LuMn2Fe2Ge2 (P21212)

The starting structure is that of LuFe4Ge2 (Pnnm), with the Fe on one of its sites replaced by Mn.

Method
VASP relaxed the atoms and the lattice in PBE, with PBE PAW potentials (Mn_pv, Fe_pv, Ge_d, Lu_3), a 520 eV cutoff, Gaussian smearing of 0.1 eV and 4×4×4 k-points along the computed cell's own vectors. The spins are collinear and spin–orbit coupling is left out, so no moment has an orbital part. An atom's moment is the part within a sphere round it, so the atoms' moments needn't add up to the cell's. In a test, such moments on V to Ni lay typically 0.2 to 0.4 μB from measured ordered moments. In a test, a search of spin orders like the one below ended with antiparallel spins for three in four known antiferromagnets, and with parallel ones for seven in eight ferromagnets.

Computing times, on virtual CPUs of a shared Intel Xeon server
Method | k-points | Work | Runs | Total CPU time
PBE (VASP) | 4×4×4 | 1 cell of 28 atoms, relaxed | 13 | 42 h
A total includes any relaxation, mostly from another method's geometry, and further runs for band edges, spin states, other properties or references, whose cells and meshes can differ.

The relaxed crystal lies within 0.1 Å of the higher symmetry Pnnm. In a test of crystals so near a higher symmetry, about one in twenty had stopped over 1 meV per atom short of its minimum. The PBE formation energy is against the pure elements, each relaxed by the same method, and has no fitted corrections. In a test on known compounds, such values lay typically 0.05 eV per atom from measured enthalpies, and over 0.18 in one case of ten. It doesn't show whether the crystal is stable against other compounds.

Results
Net spin moment of the 28-atom cell: PBE gives 0.00 μB
Formation energy: PBE gives −0.304 eV/atom
Volume: PBE gives 14.38 Å³ per atom

In PBE the state given has antiparallel spins that cancel, and no gap or one of under 0.1 eV. Its spins started with sizes of 4 μB on Mn. The cell was doubled to hold this order. The crystal was first relaxed from a start with parallel spins, and two other patterns of signs were then tried at that geometry. The lower lay 52 meV per atom of Mn below the first state, so it was relaxed in its turn and is the one given. The first had parallel spins, with a net moment of 16.37 μB for this cell. An order that wasn't tried may lie lower. The relaxation kept the symmetry of the atoms and their starting spins. Any distortions of under 0.02 Å were then averaged out. The crystal started in the space group Pnnm and ended in P21212. That change may belong to this one state at 0 K, and need not be seen in a sample.

Structure
The crystal is orthorhombic (P21212). Its 28-atom cell in POSCAR format:
LuMn2Fe2Ge2
1.0
0 -6.784 0
-7.5428 0 0
0 0 -7.8693
Mn Fe Ge Lu
8 8 8 4
Direct
0.8635 0.3982 0.7504
0.1365 0.6018 0.7504
0.3635 0.1018 0.9996
0.6365 0.8982 0.9996
0.8635 0.3982 0.2504
0.1365 0.6018 0.2504
0.3635 0.1018 0.4996
0.6365 0.8982 0.4996
0.5835 0.1449 0.7494
0.4165 0.8551 0.7494
0.0835 0.3551 0.0006
0.9165 0.6449 0.0006
0.5835 0.1449 0.2494
0.4165 0.8551 0.2494
0.0835 0.3551 0.5006
0.9165 0.6449 0.5006
0.7262 0.7035 0.7498
0.2738 0.2965 0.7498
0.2262 0.7965 0.0002
0.7738 0.2035 0.0002
0.7262 0.7035 0.2498
0.2738 0.2965 0.2498
0.2262 0.7965 0.5002
0.7738 0.2035 0.5002
0.5 0.5 0.999
0 0 0.751
0.5 0.5 0.499
0 0 0.251

Spin moments in μB, in the same order of atoms:
PBE: 2.34 −2.34 2.34 −2.34 −2.34 2.34 −2.34 2.34 1.19 −1.19 1.19 −1.19 −1.19 1.19 −1.19 1.19 −0.01 0.01 −0.01 0.01 0.01 −0.01 0.01 −0.01 0.00 0.00 0.00 0.00